HfTa2Al2 (P4/mbm)

The starting structure is a calculated one from the Alexandria database (agm002953837).

How was it computed?
Our DFT code relaxed the cell in r2SCAN, with our DFT code's soft PAW datasets, plane waves to 500 eV, Gaussian smearing of 0.1 eV. That geometry also served for the hybrid HSE06 (our DFT code). A copy was also relaxed with PBEsol (our DFT code).

Computing times, on virtual CPUs of a shared AMD EPYC server
Method | k-points | One run
r2SCAN (our DFT code) | 4×4×9 | 49 s on 1 CPU
r2SCAN (GPAW) | 4×4×9 | not given
PBEsol (our DFT code) | 4×4×9 | 20 s on 1 CPU
r2SCAN+SOC (our DFT code) | 4×4×9 | 60 s on 2 CPUs
rMS-RPBEl (VASP) | 4×4×9 | not given
HSE06 (our DFT code) | 4×4×9 | 56 s on 4 CPUs
HISS (our DFT code) | 4×4×9 | 59 s on 4 CPUs
One run is the wall time to compute the 10-atom cell from scratch, at fixed geometry with those k-points, plus any analysis of its bands, orbitals and charges, which differs between methods.

HSE06 tends to make a metal's bands too wide and its moments too large, so a GGA is often nearer to measurement. The density of states is a broadened average over interpolated bands, and can be 20% or more from the value at the Fermi level itself.

Where are the atoms?
The crystal is tetragonal (P4/mbm). Its primitive cell in JSON:
{"lattice_angstrom": [[7.1717, 0.0, 0.0], [0.0, 7.1717, 0.0], [0.0, 0.0, 3.4237]], "species": ["Al", "Al", "Al", "Al", "Hf", "Hf", "Ta", "Ta", "Ta", "Ta"], "fractional": [[0.3767, 0.8767, 0.0], [0.6233, 0.1233, 0.0], [0.1233, 0.3767, 0.0], [0.8767, 0.6233, 0.0], [0.0, 0.0, 0.0], [0.5, 0.5, 0.0], [0.1736, 0.6736, 0.5], [0.8264, 0.3264, 0.5], [0.3264, 0.1736, 0.5], [0.6736, 0.8264, 0.5]]}

What does the calculation predict?
Property | Method and value
Formation energy (eV/atom) | r2SCAN gives −0.294, PBEsol gives −0.228
Volume per atom (Å³) | r2SCAN gives 17.61, PBEsol gives 17.36
Bulk modulus (GPa) | PBEsol gives 161
Density of states at E_F (states/eV per atom) | r2SCAN gives 0.49, HSE06 gives 0.38, PBEsol gives 0.53

It has no band gap in r2SCAN, and the states at the Fermi level are mainly Ta d and Hf d. It has none in HSE06 or HISS either.

What is known of its stability?
At 0 K, PBEsol finds no imaginary vibration at the zone centre, though the machine-learned potential MACE-MPA-0 finds it unstable, with imaginary vibration in a supercell of 40 atoms (down to 55i cm⁻¹).